Relaxed structures: LiNi2IO6

One point defect at a time was put into LiNi2IO6: Li vacancy; Ni vacancy (site 1 of 2); Ni-on-I antisite. The perfect cell has 40 atoms. Its lattice was held, and the atoms relaxed.

LiNi2IO6 (R3), spin-polarized, relaxed in r2SCAN:
{"group": "R3", "cell": {"a": 5.09, "c": 13.932}, "sites": [["I", "3a", 0, 0, 0.4705], ["Li", "3a", 0, 0, 0.9988], ["Ni", "3a", 0, 0, 0.2736], ["Ni", "3a", 0, 0, 0.786], ["O", "9b", 0.0056, 0.3593, 0.2073], ["O", "9b", 0.0089, 0.7136, 0.3839]]}

A neutral Li vacancy in LiNi2IO6 (R3), 40-atom cell, spin-polarized, relaxed in r2SCAN:
{"group": "R3", "cell": {"a": 10.181, "c": 13.932}, "sites": [["I", "3a", 0, 0, 0.5295], ["I", "9b", 0.0002, 0.4991, 0.5302], ["Li", "9b", 0.002, 0.5017, 0.0012], ["Ni", "3a", 0, 0, 0.2069], ["Ni", "3a", 0, 0, 0.7271], ["Ni", "9b", 0.0057, 0.5031, 0.7272], ["Ni", "9b", 0.1667, 0.3335, 0.5479], ["O", "9b", 0.0023, 0.3238, 0.7919], ["O", "9b", 0.0032, 0.8227, 0.7933], ["O", "9b", 0.0046, 0.1476, 0.6164], ["O", "9b", 0.0051, 0.6468, 0.6173], ["O", "9b", 0.0085, 0.8446, 0.4599], ["O", "9b", 0.0189, 0.1984, 0.95], ["O", "9b", 0.168, 0.1557, 0.1273], ["O", "9b", 0.1763, 0.0203, 0.2789]]}

A neutral Li vacancy in LiNi2IO6 (R3), 40-atom cell, spin-polarized, relaxed in PBEsol:
{"group": "R3", "cell": {"a": 10.154, "c": 13.831}, "sites": [["I", "3a", 0, 0, 0.5266], ["I", "9b", 0.0007, 0.5002, 0.5279], ["Li", "9b", 0.0018, 0.5018, 0.0028], ["Ni", "3a", 0, 0, 0.2075], ["Ni", "3a", 0, 0, 0.724], ["Ni", "9b", 0.0045, 0.5027, 0.7245], ["Ni", "9b", 0.1657, 0.3336, 0.545], ["O", "9b", 0.0001, 0.3412, 0.1253], ["O", "9b", 0.0076, 0.8306, 0.4601], ["O", "9b", 0.0119, 0.1522, 0.6178], ["O", "9b", 0.0133, 0.1991, 0.9506], ["O", "9b", 0.0135, 0.695, 0.9524], ["O", "9b", 0.1589, 0.1586, 0.1281], ["O", "9b", 0.1659, 0.674, 0.4594], ["O", "9b", 0.1756, 0.0256, 0.2828]]}

A neutral Ni vacancy (site 1 of 2) in LiNi2IO6 (R3), 40-atom cell, spin-polarized, relaxed in r2SCAN:
{"group": "R3", "cell": {"a": 10.181, "c": 13.932}, "sites": [["I", "3a", 0, 0, 0.5284], ["I", "9b", 0.1678, 0.8243, 0.861], ["Li", "3a", 0, 0, 0.0286], ["Li", "9b", 0.0037, 0.5003, 0.998], ["Ni", "3a", 0, 0, 0.7279], ["Ni", "9b", 0.1651, 0.8313, 0.0551], ["Ni", "9b", 0.1659, 0.3392, 0.5486], ["O", "9b", 0.0019, 0.8231, 0.7945], ["O", "9b", 0.0039, 0.6516, 0.6142], ["O", "9b", 0.0055, 0.3456, 0.4605], ["O", "9b", 0.0066, 0.1487, 0.6153], ["O", "9b", 0.0104, 0.8447, 0.4593], ["O", "9b", 0.023, 0.1908, 0.9488], ["O", "9b", 0.1696, 0.6756, 0.7866], ["O", "9b", 0.1707, 0.472, 0.9562]]}

A neutral Ni vacancy (site 1 of 2) in LiNi2IO6 (R3), 40-atom cell, spin-polarized, relaxed in PBEsol:
{"group": "R3", "cell": {"a": 10.154, "c": 13.831}, "sites": [["I", "3a", 0, 0, 0.5267], ["I", "9b", 0.1683, 0.8252, 0.8595], ["Li", "3a", 0, 0, 0.0215], ["Li", "9b", 0.0044, 0.4997, 0.0007], ["Ni", "3a", 0, 0, 0.7255], ["Ni", "9b", 0.0009, 0.506, 0.7198], ["Ni", "9b", 0.1659, 0.3372, 0.5452], ["O", "9b", 0.0019, 0.3338, 0.4613], ["O", "9b", 0.0094, 0.6878, 0.949], ["O", "9b", 0.0107, 0.8339, 0.459], ["O", "9b", 0.0118, 0.1526, 0.6172], ["O", "9b", 0.0188, 0.1921, 0.9498], ["O", "9b", 0.163, 0.6718, 0.4597], ["O", "9b", 0.1666, 0.166, 0.12], ["O", "9b", 0.1782, 0.4738, 0.9606]]}

A neutral Ni-on-I antisite in LiNi2IO6 (R3), 40-atom cell, spin-polarized, relaxed in r2SCAN:
{"group": "R3", "cell": {"a": 10.181, "c": 13.932}, "sites": [["I", "9b", 0.0023, 0.4999, 0.531], ["Li", "3a", 0, 0, 0.997], ["Li", "9b", 0.1665, 0.337, 0.3322], ["Ni", "3a", 0, 0, 0.2166], ["Ni", "3a", 0, 0, 0.5301], ["Ni", "3a", 0, 0, 0.7139], ["Ni", "9b", 0.0135, 0.5077, 0.2101], ["Ni", "9b", 0.1644, 0.8213, 0.0675], ["O", "9b", 0.005, 0.1872, 0.9443], ["O", "9b", 0.005, 0.3263, 0.7912], ["O", "9b", 0.008, 0.1494, 0.6117], ["O", "9b", 0.0106, 0.6478, 0.6188], ["O", "9b", 0.0174, 0.8473, 0.4621], ["O", "9b", 0.154, 0.6689, 0.4608], ["O", "9b", 0.1702, 0.1589, 0.1296], ["O", "9b", 0.1719, 0.4795, 0.9519]]}

A neutral Ni-on-I antisite in LiNi2IO6 (R3), 40-atom cell, spin-polarized, relaxed in PBEsol (doubtful):
{"group": "R3", "cell": {"a": 10.154, "c": 13.831}, "sites": [["I", "9b", 0.0036, 0.5047, 0.523], ["Li", "3a", 0, 0, 0.0068], ["Li", "9b", 0.1639, 0.3347, 0.3362], ["Ni", "3a", 0, 0, 0.2103], ["Ni", "3a", 0, 0, 0.5311], ["Ni", "3a", 0, 0, 0.7162], ["Ni", "9b", 0.0144, 0.5051, 0.2093], ["Ni", "9b", 0.1724, 0.8231, 0.0644], ["O", "9b", 0.0068, 0.3094, 0.4616], ["O", "9b", 0.0078, 0.6955, 0.9488], ["O", "9b", 0.0083, 0.1998, 0.9487], ["O", "9b", 0.0114, 0.8432, 0.4618], ["O", "9b", 0.0149, 0.1498, 0.6165], ["O", "9b", 0.0245, 0.859, 0.1292], ["O", "9b", 0.1778, 0.0366, 0.2841], ["O", "9b", 0.1805, 0.6988, 0.4587]]}
